Relaxed structures: RbCuC2

In RbCuC2, every Rb atom was replaced by Na, K or Cs. Each began in the structure of RbCuC2, and the atoms and the lattice relaxed within its symmetry.

RbCuC2 (P4/mmm), relaxed in SG4 (VASP):
{"group": "P4/mmm", "cell": {"a": 4.494, "c": 4.907}, "sites": [["C", "2h", 0.5, 0.5, 0.1276], ["Cu", "1d", 0.5, 0.5, 0.5], ["Rb", "1a", 0, 0, 0]]}

RbCuC2 (P4/mmm), relaxed in LDA+SOC (our DFT code):
{"group": "P4/mmm", "cell": {"a": 4.345, "c": 4.854}, "sites": [["C", "2h", 0.5, 0.5, 0.1282], ["Cu", "1d", 0.5, 0.5, 0.5], ["Rb", "1a", 0, 0, 0]]}

RbCuC2 (P4/mmm), relaxed in SCAN (VASP):
{"group": "P4/mmm", "cell": {"a": 4.477, "c": 4.9}, "sites": [["C", "2h", 0.5, 0.5, 0.127], ["Cu", "1d", 0.5, 0.5, 0.5], ["Rb", "1a", 0, 0, 0]]}

RbCuC2 (P4/mmm), relaxed in HISS+SOC (our DFT code):
{"group": "P4/mmm", "cell": {"a": 4.519, "c": 4.942}, "sites": [["C", "2h", 0.5, 0.5, 0.1245], ["Cu", "1d", 0.5, 0.5, 0.5], ["Rb", "1a", 0, 0, 0]]}

RbCuC2 (P4/mmm), relaxed in LDA (CP2K):
{"group": "P4/mmm", "cell": {"a": 4.365, "c": 4.868}, "sites": [["C", "2h", 0.5, 0.5, 0.1279], ["Cu", "1d", 0.5, 0.5, 0.5], ["Rb", "1a", 0, 0, 0]]}

NaCuC2 (P4/mmm), relaxed in r2SCAN (our DFT code):
{"group": "P4/mmm", "cell": {"a": 3.725, "c": 4.913}, "sites": [["C", "2h", 0.5, 0.5, 0.1266], ["Cu", "1d", 0.5, 0.5, 0.5], ["Na", "1a", 0, 0, 0]]}

NaCuC2 (P4/mmm), relaxed in SG4 (VASP):
{"group": "P4/mmm", "cell": {"a": 3.731, "c": 4.911}, "sites": [["C", "2h", 0.5, 0.5, 0.1273], ["Cu", "1d", 0.5, 0.5, 0.5], ["Na", "1a", 0, 0, 0]]}

NaCuC2 (P4/mmm), relaxed in LDA+SOC (our DFT code):
{"group": "P4/mmm", "cell": {"a": 3.619, "c": 4.862}, "sites": [["C", "2h", 0.5, 0.5, 0.1278], ["Cu", "1d", 0.5, 0.5, 0.5], ["Na", "1a", 0, 0, 0]]}

NaCuC2 (P4/mmm), relaxed in SCAN (VASP):
{"group": "P4/mmm", "cell": {"a": 3.708, "c": 4.911}, "sites": [["C", "2h", 0.5, 0.5, 0.1266], ["Cu", "1d", 0.5, 0.5, 0.5], ["Na", "1a", 0, 0, 0]]}

NaCuC2 (P4/mmm), relaxed in HISS+SOC (our DFT code):
{"group": "P4/mmm", "cell": {"a": 3.762, "c": 4.95}, "sites": [["C", "2h", 0.5, 0.5, 0.1241], ["Cu", "1d", 0.5, 0.5, 0.5], ["Na", "1a", 0, 0, 0]]}

NaCuC2 (P4/mmm), relaxed in LDA (CP2K):
{"group": "P4/mmm", "cell": {"a": 3.648, "c": 4.873}, "sites": [["C", "2h", 0.5, 0.5, 0.1275], ["Cu", "1d", 0.5, 0.5, 0.5], ["Na", "1a", 0, 0, 0]]}

KCuC2 (P4/mmm), relaxed in SG4 (VASP):
{"group": "P4/mmm", "cell": {"a": 4.263, "c": 4.907}, "sites": [["C", "2h", 0.5, 0.5, 0.1275], ["Cu", "1d", 0.5, 0.5, 0.5], ["K", "1a", 0, 0, 0]]}

KCuC2 (P4/mmm), relaxed in LDA+SOC (our DFT code):
{"group": "P4/mmm", "cell": {"a": 4.113, "c": 4.855}, "sites": [["C", "2h", 0.5, 0.5, 0.1281], ["Cu", "1d", 0.5, 0.5, 0.5], ["K", "1a", 0, 0, 0]]}

KCuC2 (P4/mmm), relaxed in SCAN (VASP):
{"group": "P4/mmm", "cell": {"a": 4.249, "c": 4.901}, "sites": [["C", "2h", 0.5, 0.5, 0.127], ["Cu", "1d", 0.5, 0.5, 0.5], ["K", "1a", 0, 0, 0]]}

KCuC2 (P4/mmm), relaxed in HISS+SOC (our DFT code):
{"group": "P4/mmm", "cell": {"a": 4.288, "c": 4.943}, "sites": [["C", "2h", 0.5, 0.5, 0.1244], ["Cu", "1d", 0.5, 0.5, 0.5], ["K", "1a", 0, 0, 0]]}

KCuC2 (P4/mmm), relaxed in LDA (CP2K):
{"group": "P4/mmm", "cell": {"a": 4.126, "c": 4.869}, "sites": [["C", "2h", 0.5, 0.5, 0.1278], ["Cu", "1d", 0.5, 0.5, 0.5], ["K", "1a", 0, 0, 0]]}

CsCuC2 (P4/mmm), relaxed in r2SCAN (our DFT code):
{"group": "P4/mmm", "cell": {"a": 4.798, "c": 4.905}, "sites": [["C", "2h", 0.5, 0.5, 0.1271], ["Cs", "1a", 0, 0, 0], ["Cu", "1d", 0.5, 0.5, 0.5]]}

CsCuC2 (P4/mmm), relaxed in SG4 (VASP):
{"group": "P4/mmm", "cell": {"a": 4.767, "c": 4.907}, "sites": [["C", "2h", 0.5, 0.5, 0.1276], ["Cs", "1a", 0, 0, 0], ["Cu", "1d", 0.5, 0.5, 0.5]]}

CsCuC2 (P4/mmm), relaxed in LDA+SOC (our DFT code):
{"group": "P4/mmm", "cell": {"a": 4.621, "c": 4.853}, "sites": [["C", "2h", 0.5, 0.5, 0.1283], ["Cs", "1a", 0, 0, 0], ["Cu", "1d", 0.5, 0.5, 0.5]]}

CsCuC2 (P4/mmm), relaxed in SCAN (VASP):
{"group": "P4/mmm", "cell": {"a": 4.786, "c": 4.899}, "sites": [["C", "2h", 0.5, 0.5, 0.1271], ["Cs", "1a", 0, 0, 0], ["Cu", "1d", 0.5, 0.5, 0.5]]}

CsCuC2 (P4/mmm), relaxed in HISS+SOC (our DFT code):
{"group": "P4/mmm", "cell": {"a": 4.8, "c": 4.943}, "sites": [["C", "2h", 0.5, 0.5, 0.1245], ["Cs", "1a", 0, 0, 0], ["Cu", "1d", 0.5, 0.5, 0.5]]}

CsCuC2 (P4/mmm), relaxed in LDA (CP2K):
{"group": "P4/mmm", "cell": {"a": 4.654, "c": 4.863}, "sites": [["C", "2h", 0.5, 0.5, 0.128], ["Cs", "1a", 0, 0, 0], ["Cu", "1d", 0.5, 0.5, 0.5]]}

CsCuC2 (P4/mmm), held on the lattice of RbCuC2, relaxed in r2SCAN (our DFT code):
{"group": "P4/mmm", "cell": {"a": 4.503, "c": 4.905}, "sites": [["C", "2h", 0.5, 0.5, 0.1268], ["Cs", "1a", 0, 0, 0], ["Cu", "1d", 0.5, 0.5, 0.5]]}

CsCuC2 (P4/mmm), held on the lattice of RbCuC2, relaxed in SG4 (VASP):
{"group": "P4/mmm", "cell": {"a": 4.494, "c": 4.907}, "sites": [["C", "2h", 0.5, 0.5, 0.1274], ["Cs", "1a", 0, 0, 0], ["Cu", "1d", 0.5, 0.5, 0.5]]}

CsCuC2 (P4/mmm), held on the lattice of RbCuC2, relaxed in LDA+SOC (our DFT code):
{"group": "P4/mmm", "cell": {"a": 4.345, "c": 4.855}, "sites": [["C", "2h", 0.5, 0.5, 0.128], ["Cs", "1a", 0, 0, 0], ["Cu", "1d", 0.5, 0.5, 0.5]]}

CsCuC2 (P4/mmm), held on the lattice of RbCuC2, relaxed in SCAN (VASP):
{"group": "P4/mmm", "cell": {"a": 4.477, "c": 4.9}, "sites": [["C", "2h", 0.5, 0.5, 0.1268], ["Cs", "1a", 0, 0, 0], ["Cu", "1d", 0.5, 0.5, 0.5]]}

CsCuC2 (P4/mmm), held on the lattice of RbCuC2, relaxed in HISS+SOC (our DFT code):
{"group": "P4/mmm", "cell": {"a": 4.519, "c": 4.942}, "sites": [["C", "2h", 0.5, 0.5, 0.1243], ["Cs", "1a", 0, 0, 0], ["Cu", "1d", 0.5, 0.5, 0.5]]}

CsCuC2 (P4/mmm), held on the lattice of RbCuC2, relaxed in LDA (CP2K):
{"group": "P4/mmm", "cell": {"a": 4.366, "c": 4.868}, "sites": [["C", "2h", 0.5, 0.5, 0.1277], ["Cs", "1a", 0, 0, 0], ["Cu", "1d", 0.5, 0.5, 0.5]]}
